Tetragonal IrAgNiAl9 from first principles

IrAgNiAl9 was derived from IrAgCuAl9 (P4mm; itself made from CuAl3 by substitution) by replacing Cu by Ni.

VASP relaxed the cell in PBEsol, with PBE PAW potentials (Al, Ni, Ag, Ir), a 500 eV cutoff, Gaussian smearing of 0.1 eV. A copy was also relaxed with the machine-learned potential MACE-MPA-0 and LDA (GPAW).

Computing times, on virtual CPUs of a shared server
Method | k-points | One run
PBEsol (VASP) | 9×9×3 | not given
LDA (GPAW) | 9×9×3 | 3.3 min on 2 CPUs
MACE-MPA-0 | n/a | under 1 s on 1 CPU
One run is the wall time to compute the 12-atom cell from scratch, at fixed geometry with those k-points, plus any analysis of its bands, orbitals and charges, which differs between methods.

The density of states is a broadened average over interpolated bands, and can be 20% or more from the value at the Fermi level itself. The orbitals' densities at the program's own Fermi level add up to more than the PBEsol density of states. Two such values in three are over 10% too low, and some by half. The properties listed below are for a state with no moment on Ni.

Property | Method and value
Formation energy (eV/atom) | PBEsol gives −0.211, MACE-MPA-0 gives −0.209, LDA gives −0.209
Volume per atom (Å³) | PBEsol gives 14.84, MACE-MPA-0 gives 14.84, LDA gives 14.46
Bulk modulus (GPa) | MACE-MPA-0 gives 116
Density of states within 0.4 eV of E_F (states/eV per atom) | PBEsol gives 0.38, LDA gives 0.37

It has no band gap in PBEsol.

At 0 K, MACE-MPA-0 finds no imaginary vibration in a supercell of 48 atoms.

The crystal is tetragonal (P4mm). Its primitive cell in extended XYZ format, in Å:
12
Lattice="-3.8966 0 0 0 -3.8966 0 0 0 11.7298" pbc="T T T"
Al 0 -1.948 2.133
Al -1.948 0 2.133
Al -1.948 -1.948 11.718
Al 0 -1.948 5.847
Al -1.948 0 5.847
Al -1.948 -1.948 3.987
Al 0 -1.948 9.62
Al -1.948 0 9.62
Al -1.948 -1.948 7.743
Ni 0 0 4.017
Ag 0 0 11.707
Ir 0 0 7.734